Computed properties of Sc6TeSe5 (P3m1)

This crystal was built from Bi6TeSe5 (P3m1; itself made from BiSe by substitution) by replacing Bi by Sc.

PBE+D3(BJ): plane-wave DFT (VASP), gave the structure

Computing times, on virtual CPUs of a shared server
Method | k-points | One run
PBE+D3(BJ) (VASP) | 8×8×1 | 6 min on 1 CPU
One run is the wall time to compute the 12-atom cell from scratch, at fixed geometry with those k-points, plus any analysis of its bands, orbitals and charges, which differs between methods.

data_Sc6TeSe5
_symmetry_space_group_name_H-M 'P3m1'
_symmetry_Int_Tables_number 156
_cell_length_a 3.789
_cell_length_b 3.789
_cell_length_c 21.74
_cell_angle_alpha 90
_cell_angle_beta 90
_cell_angle_gamma 120
loop_
_atom_site_label
_atom_site_fract_x
_atom_site_fract_y
_atom_site_fract_z
Se1 0 0 0.6383
Se2 0.6667 0.3333 0.2089
Se3 0.3333 0.6667 0.7845
Se4 0.6667 0.3333 0.9294
Se5 0.3333 0.6667 0.0641
Te1 0 0 0.3676
Sc1 0.6667 0.3333 0.4557
Sc2 0.3333 0.6667 0.5661
Sc3 0.6667 0.3333 0.7088
Sc4 0.3333 0.6667 0.2825
Sc5 0 0 0.8655
Sc6 0 0 0.1284

Property | PBE+D3(BJ)
Formation energy (eV/atom) | −1.421
Volume per atom (Å³) | 22.53

It has no band gap in PBE+D3(BJ). PBE+D3(BJ) in the program GPAW has no result, as it didn't converge within the allowed steps.